Computed properties of Hf2ZrNbN4 (Pmm2)

Hf2ZrNbN4 was modelled from Hf2ZrTiN4 (Pmm2; itself made from HfN by substitution) by replacing Ti by Nb.

The geometry is from PBE (VASP, 520 eV cutoff) under symmetry constraints. Values from the machine-learned potential MACE-MPA-0 follow a separate relaxation.

Computing times, on virtual CPUs of a shared server
Method | k-points | One run
PBE (VASP) | 11×8×6 | 3.7 min on 2 CPUs
r2SCAN (VASP) | 11×8×6 | 12 min on 2 CPUs
MACE-MPA-0 | n/a | under 1 s on 1 CPU
One run is the wall time to compute the 8-atom cell from scratch, at fixed geometry with those k-points, plus any analysis of its bands, orbitals and charges, which differs between methods.

The density of states is a broadened average over interpolated bands, and can be 20% or more from the value at the Fermi level itself.

The crystal is orthorhombic (Pmm2). Its primitive cell in JSON:
{"lattice_angstrom": [[3.1927, 0.0, 0.0], [0.0, 4.5249, 0.0], [0.0, 0.0, 6.4102]], "species": ["N", "N", "N", "N", "Nb", "Zr", "Hf", "Hf"], "fractional": [[0.0, 0.5, 0.994], [0.5, 0.0, 0.7556], [0.0, 0.5, 0.5084], [0.5, 0.0, 0.2423], [0.0, 0.0, 0.4957], [0.5, 0.5, 0.2578], [0.0, 0.0, 0.0017], [0.5, 0.5, 0.7445]]}

Property | PBE | MACE-MPA-0
Formation energy (eV/atom) | −1.584 | −1.609
Volume per atom (Å³) | 11.58 | 11.69
Bulk modulus (GPa) | n/a | 269
Density of states at E_F (states/eV per atom) | 0.33 | n/a

It has no band gap in PBE, and the states at the Fermi level are mainly Nb d and Hf d.

At 0 K, MACE-MPA-0 finds it unstable, with imaginary vibration in a supercell of 32 atoms (down to 54i cm⁻¹).